Relaxed structures: Hf2S3Se

One point defect at a time was put into Hf2S3Se: S vacancy (site 2 of 3); H interstitial. The perfect cell has 24 atoms. Its lattice was held, and the atoms relaxed.

Hf2S3Se (P21/m), relaxed in r2SCAN+D3(BJ):
{"group": "P2_1/m", "cell": {"a": 6.334, "b": 3.661, "c": 11.982, "beta": 90.42}, "sites": [["Hf", "2e", 0.2443, 0.75, 0.7575], ["Hf", "2e", 0.2513, 0.75, 0.2442], ["S", "2e", 0.0821, 0.25, 0.8752], ["S", "2e", 0.0881, 0.25, 0.3629], ["S", "2e", 0.419, 0.25, 0.1263], ["Se", "2e", 0.4106, 0.25, 0.6225]]}

Hf2S3Se (P21/m), relaxed in rVV10:
{"group": "P2_1/m", "cell": {"a": 6.402, "b": 3.701, "c": 11.94, "beta": 90.49}, "sites": [["Hf", "2e", 0.244, 0.75, 0.7584], ["Hf", "2e", 0.2516, 0.75, 0.2441], ["S", "2e", 0.082, 0.25, 0.8775], ["S", "2e", 0.0886, 0.25, 0.3646], ["S", "2e", 0.4191, 0.25, 0.1241], ["Se", "2e", 0.4096, 0.25, 0.6197]]}

Hf2S3Se (P21/m), relaxed in r2SCAN+D3(BJ)-ATM:
{"group": "P2_1/m", "cell": {"a": 6.342, "b": 3.665, "c": 12.068, "beta": 90.43}, "sites": [["Hf", "2e", 0.2443, 0.75, 0.7575], ["Hf", "2e", 0.2513, 0.75, 0.2441], ["S", "2e", 0.0822, 0.25, 0.8743], ["S", "2e", 0.0883, 0.25, 0.3619], ["S", "2e", 0.4191, 0.25, 0.1271], ["Se", "2e", 0.4106, 0.25, 0.6234]]}

A neutral S vacancy (site 2 of 3) in Hf2S3Se (P21/m), 24-atom cell, spin-polarized, relaxed in r2SCAN+D3(BJ):
23
Lattice="-6.3344 -3.6608 0.0233 6.3344 -3.6608 -0.0233 -0.0439 3.6608 11.9817" pbc="T T T"
S -0.5 -6.406 1.491
S -3.667 -4.573 1.522
S 2.667 -4.58 1.499
S -0.506 -2.746 1.483
Hf -1.537 -4.577 2.903
Hf -4.733 -2.746 2.948
Hf 1.601 -2.746 2.911
Hf -1.537 -0.914 2.903
S 0.563 -4.573 4.342
S 0.563 -0.918 4.342
Se -2.588 -2.746 4.536
Se 3.736 -2.746 4.502
Se 2.558 -0.938 7.446
Se -3.776 -0.893 7.469
S -0.63 0.915 7.625
Hf 1.49 0.915 9.036
Hf 1.541 -2.746 9.122
Hf 4.659 -0.971 9.089
Hf -1.675 -0.86 9.112
S 3.635 0.915 10.418
S 0.453 -0.92 10.465
S -2.709 0.915 10.538
S 0.453 2.75 10.465

A neutral S vacancy (site 2 of 3) in Hf2S3Se (P21/m), 24-atom cell, spin-polarized, relaxed in rVV10 (doubtful):
23
Lattice="-6.4017 -3.7006 0.0272 6.4017 -3.7006 -0.0272 -0.052 3.7006 11.9398" pbc="T T T"
S -0.513 -2.775 1.45
S -0.506 -6.476 1.461
S -3.708 -4.621 1.494
S 2.694 -4.63 1.467
Hf -1.554 -4.627 2.887
Hf -4.785 -2.775 2.946
Hf 1.618 -2.775 2.897
Hf -1.554 -0.924 2.887
S 0.568 -4.621 4.349
S 0.568 -0.93 4.349
Se 3.777 -2.775 4.518
Se -2.61 -2.775 4.559
Se -3.83 -0.904 7.411
Se 2.571 -0.947 7.383
S -0.643 0.925 7.58
Hf 1.505 0.925 9.006
Hf 1.544 -2.775 9.1
Hf 4.707 -0.975 9.051
Hf -1.694 -0.875 9.078
S 3.675 0.925 10.401
S 0.446 -0.936 10.454
S -2.744 0.925 10.506
S 0.446 2.786 10.454

A neutral S vacancy (site 2 of 3) in Hf2S3Se (P21/m), 24-atom cell, spin-polarized, relaxed in r2SCAN+D3(BJ)-ATM:
23
Lattice="-6.3418 -3.6651 0.0241 6.3418 -3.6651 -0.0241 -0.0452 3.6651 12.0677" pbc="T T T"
S -0.502 -6.414 1.511
S -3.671 -4.578 1.542
S 2.671 -4.584 1.518
S -0.507 -2.749 1.505
Hf -1.539 -4.583 2.924
Hf 1.603 -2.749 2.93
Hf -1.539 -0.915 2.924
Hf -4.739 -2.749 2.966
S 0.564 -4.579 4.36
S 0.564 -0.919 4.36
Se 3.74 -2.749 4.523
Se -2.593 -2.749 4.556
Se -3.781 -0.893 7.536
Se 2.561 -0.939 7.512
S -0.633 0.916 7.693
Hf 1.491 0.916 9.101
Hf 1.545 -2.749 9.189
Hf 4.662 -0.975 9.158
Hf -1.68 -0.858 9.182
S 0.453 -0.922 10.53
S 3.639 0.916 10.483
S 0.453 2.754 10.53
S -2.714 0.916 10.61

A neutral H interstitial in Hf2S3Se (P21/m), 24-atom cell, relaxed in r2SCAN+D3(BJ):
25
Lattice="-6.3344 -3.6608 0.0233 6.3344 -3.6608 -0.0233 -0.0439 3.6608 11.9817" pbc="T T T"
S -0.481 -6.478 1.4
S -3.639 -4.651 1.433
S 2.695 -4.644 1.409
S -0.48 -2.817 1.407
Hf -1.508 -4.643 2.832
Hf 1.622 -2.817 2.842
Hf -1.508 -0.991 2.832
Hf -4.706 -2.817 2.852
S 0.595 -4.654 4.258
S 0.595 -0.981 4.259
Se -2.576 -2.817 4.446
Se 3.762 -2.817 4.424
Se -3.712 -1.001 7.374
Se 2.622 -0.978 7.351
S -0.549 0.841 7.415
S -0.569 -2.82 7.543
Hf 1.547 -2.82 8.942
Hf 4.792 -1.065 8.889
Hf -1.542 -0.915 8.912
Hf 1.472 0.841 8.916
S 3.681 0.841 10.31
S 0.519 -0.981 10.374
S -2.645 0.84 10.364
S 0.52 2.663 10.374
H 3.675 0.84 11.664

A neutral H interstitial in Hf2S3Se (P21/m), 24-atom cell, relaxed in rVV10:
25
Lattice="-6.4017 -3.7006 0.0272 6.4017 -3.7006 -0.0272 -0.052 3.7006 11.9398" pbc="T T T"
S -0.491 -6.551 1.369
S -3.687 -4.703 1.407
S 2.715 -4.699 1.38
S -0.492 -2.85 1.373
Hf -1.53 -4.695 2.814
Hf -4.762 -2.85 2.846
Hf 1.631 -2.85 2.83
Hf -1.53 -1.005 2.814
S 0.594 -4.706 4.265
S 0.594 -0.995 4.265
Se 3.798 -2.85 4.438
Se -2.605 -2.85 4.466
Se -3.758 -1.011 7.316
Se 2.644 -0.986 7.289
S -0.558 0.852 7.363
S -0.579 -2.849 7.494
Hf 1.559 -2.849 8.916
Hf 4.843 -1.077 8.851
Hf -1.559 -0.92 8.878
Hf 1.481 0.852 8.888
S 3.719 0.852 10.286
S 0.523 -0.99 10.364
S -2.672 0.852 10.352
S 0.523 2.693 10.365
H 3.725 0.854 11.652

A neutral H interstitial in Hf2S3Se (P21/m), 24-atom cell, relaxed in r2SCAN+D3(BJ)-ATM:
25
Lattice="-6.3418 -3.6651 0.0241 6.3418 -3.6651 -0.0241 -0.0452 3.6651 12.0677" pbc="T T T"
S -0.481 -6.485 1.422
S 2.701 -4.649 1.431
S -0.479 -2.82 1.43
S -3.641 -4.657 1.455
Hf -1.509 -4.648 2.854
Hf -4.71 -2.82 2.872
Hf 1.625 -2.82 2.863
Hf -1.509 -0.992 2.855
S 0.597 -4.659 4.278
S 0.597 -0.981 4.278
Se 3.768 -2.82 4.446
Se -2.578 -2.82 4.468
Se -3.719 -1.003 7.438
Se 2.624 -0.979 7.414
S -0.553 0.841 7.481
S -0.573 -2.824 7.609
Hf 1.546 -2.824 9.005
Hf 4.795 -1.067 8.953
Hf -1.546 -0.916 8.977
Hf 1.471 0.841 8.979
S 0.518 -0.982 10.437
S -2.65 0.841 10.428
S 3.683 0.841 10.376
S 0.518 2.665 10.438
H 3.674 0.841 11.73
